Relaxed structures: CoAgSn6

In CoAgSn6, every Sn atom was replaced by Al, Sb or Bi. Each began in the structure of CoAgSn6, and the atoms and the lattice relaxed within its symmetry.

CoAgSn6 (R-3), relaxed in AM05 (VASP):
{"group": "R-3", "cell": {"a": 6.343, "c": 16.183}, "sites": [["Ag", "3b", 0, 0, 0.5], ["Co", "3a", 0, 0, 0], ["Sn", "18f", 0.0255, 0.4002, 0.4138]]}

CoAgSn6 (R-3), relaxed in BEEF-vdW (VASP):
{"group": "R-3", "cell": {"a": 6.561, "c": 16.606}, "sites": [["Ag", "3b", 0, 0, 0.5], ["Co", "3a", 0, 0, 0], ["Sn", "18f", 0.0271, 0.6194, 0.413]]}

CoAgSn6 (R-3), relaxed in HISS+SOC (our DFT code):
{"group": "R-3", "cell": {"a": 6.39, "c": 16.246}, "sites": [["Ag", "3b", 0, 0, 0.5], ["Co", "3a", 0, 0, 0], ["Sn", "18f", 0.0262, 0.417, 0.4137]]}

CoAgAl6 (R-3), unstable to distortion according to a learned potential, relaxed in BEEF-vdW (VASP):
{"group": "R-3", "cell": {"a": 5.072, "c": 20.51}, "sites": [["Ag", "3b", 0, 0, 0.5], ["Al", "18f", 0.0146, 0.3158, 0.2636], ["Co", "3a", 0, 0, 0]]}

CoAgAl6 (R-3), unstable to distortion according to a learned potential, relaxed in r2SCAN (our DFT code):
{"group": "R-3", "cell": {"a": 5.052, "c": 19.987}, "sites": [["Ag", "3b", 0, 0, 0.5], ["Al", "18f", 0.0061, 0.6927, 0.2616], ["Co", "3a", 0, 0, 0]]}

CoAgAl6 (R-3), unstable to distortion according to a learned potential, relaxed in HSE06 (our DFT code):
{"group": "R-3", "cell": {"a": 5.07, "c": 19.862}, "sites": [["Ag", "3b", 0, 0, 0.5], ["Al", "18f", 0.0003, 0.3113, 0.2615], ["Co", "3a", 0, 0, 0]]}

CoAgAl6 (R-3), unstable to distortion according to a learned potential, relaxed in HISS+SOC (our DFT code):
{"group": "R-3", "cell": {"a": 5.044, "c": 19.87}, "sites": [["Ag", "3b", 0, 0, 0.5], ["Al", "18f", 0.001, 0.6887, 0.2621], ["Co", "3a", 0, 0, 0]]}

CoAgSb6 (R-3), unstable to distortion according to a learned potential, relaxed in BEEF-vdW (VASP):
{"group": "R-3", "cell": {"a": 6.534, "c": 16.731}, "sites": [["Ag", "3b", 0, 0, 0.5], ["Co", "3a", 0, 0, 0], ["Sb", "18f", 0.0177, 0.6122, 0.421]]}

CoAgSb6 (R-3), unstable to distortion according to a learned potential, relaxed in r2SCAN (our DFT code):
{"group": "R-3", "cell": {"a": 6.452, "c": 16.473}, "sites": [["Ag", "3b", 0, 0, 0.5], ["Co", "3a", 0, 0, 0], ["Sb", "18f", 0.017, 0.4029, 0.4216]]}

CoAgSb6 (R-3), unstable to distortion according to a learned potential, relaxed in HSE06 (our DFT code):
{"group": "R-3", "cell": {"a": 6.437, "c": 16.226}, "sites": [["Ag", "3b", 0, 0, 0.5], ["Co", "3a", 0, 0, 0], ["Sb", "18f", 0.0177, 0.6149, 0.4216]]}

CoAgSb6 (R-3), unstable to distortion according to a learned potential, relaxed in HISS+SOC (our DFT code):
{"group": "R-3", "cell": {"a": 6.427, "c": 16.197}, "sites": [["Ag", "3b", 0, 0, 0.5], ["Co", "3a", 0, 0, 0], ["Sb", "18f", 0.0173, 0.4037, 0.4222]]}

CoAgBi6 (R-3), relaxed in AM05 (VASP):
{"group": "R-3", "cell": {"a": 6.655, "c": 16.793}, "sites": [["Ag", "3b", 0, 0, 0.5], ["Bi", "18f", 0.0169, 0.3926, 0.4175], ["Co", "3a", 0, 0, 0]]}

CoAgBi6 (R-3), relaxed in BEEF-vdW (VASP):
{"group": "R-3", "cell": {"a": 6.851, "c": 17.383}, "sites": [["Ag", "3b", 0, 0, 0.5], ["Bi", "18f", 0.0165, 0.6181, 0.4178], ["Co", "3a", 0, 0, 0]]}

CoAgBi6 (R-3), relaxed in r2SCAN (our DFT code):
{"group": "R-3", "cell": {"a": 6.698, "c": 17.209}, "sites": [["Ag", "3b", 0, 0, 0.5], ["Bi", "18f", 0.0153, 0.397, 0.4192], ["Co", "3a", 0, 0, 0]]}

CoAgBi6 (R-3), relaxed in HSE06 (our DFT code):
{"group": "R-3", "cell": {"a": 6.691, "c": 16.944}, "sites": [["Ag", "3b", 0, 0, 0.5], ["Bi", "18f", 0.0162, 0.398, 0.4189], ["Co", "3a", 0, 0, 0]]}

CoAgBi6 (R-3), relaxed in HISS+SOC (our DFT code):
{"group": "R-3", "cell": {"a": 6.723, "c": 17.378}, "sites": [["Ag", "3b", 0, 0, 0.5], ["Bi", "18f", 0.0184, 0.4007, 0.4202], ["Co", "3a", 0, 0, 0]]}

CoAgBi6 (R-3), relaxed in LDA (CP2K):
{"group": "R-3", "cell": {"a": 6.612, "c": 16.776}, "sites": [["Ag", "3b", 0, 0, 0.5], ["Bi", "18f", 0.0171, 0.3928, 0.4185], ["Co", "3a", 0, 0, 0]]}

CoAgBi6 (R-3), held on the lattice of CoAgSn6, relaxed in PBEsol (our DFT code):
{"group": "R-3", "cell": {"a": 6.35, "c": 16.201}, "sites": [["Ag", "3b", 0, 0, 0.5], ["Bi", "18f", 0.0246, 0.6334, 0.4164], ["Co", "3a", 0, 0, 0]]}

CoAgBi6 (R-3), held on the lattice of CoAgSn6, relaxed in BEEF-vdW (VASP):
{"group": "R-3", "cell": {"a": 6.56, "c": 16.608}, "sites": [["Ag", "3b", 0, 0, 0.5], ["Bi", "18f", 0.0236, 0.6288, 0.4166], ["Co", "3a", 0, 0, 0]]}

CoAgBi6 (R-3), held on the lattice of CoAgSn6, relaxed in r2SCAN (our DFT code):
{"group": "R-3", "cell": {"a": 6.418, "c": 16.327}, "sites": [["Ag", "3b", 0, 0, 0.5], ["Bi", "18f", 0.0232, 0.6295, 0.4172], ["Co", "3a", 0, 0, 0]]}

CoAgBi6 (R-3), held on the lattice of CoAgSn6, relaxed in HSE06 (our DFT code):
{"group": "R-3", "cell": {"a": 6.418, "c": 16.236}, "sites": [["Ag", "3b", 0, 0, 0.5], ["Bi", "18f", 0.0229, 0.3948, 0.4173], ["Co", "3a", 0, 0, 0]]}

CoAgBi6 (R-3), held on the lattice of CoAgSn6, relaxed in HISS+SOC (our DFT code):
{"group": "R-3", "cell": {"a": 6.39, "c": 16.243}, "sites": [["Ag", "3b", 0, 0, 0.5], ["Bi", "18f", 0.0225, 0.6284, 0.4168], ["Co", "3a", 0, 0, 0]]}
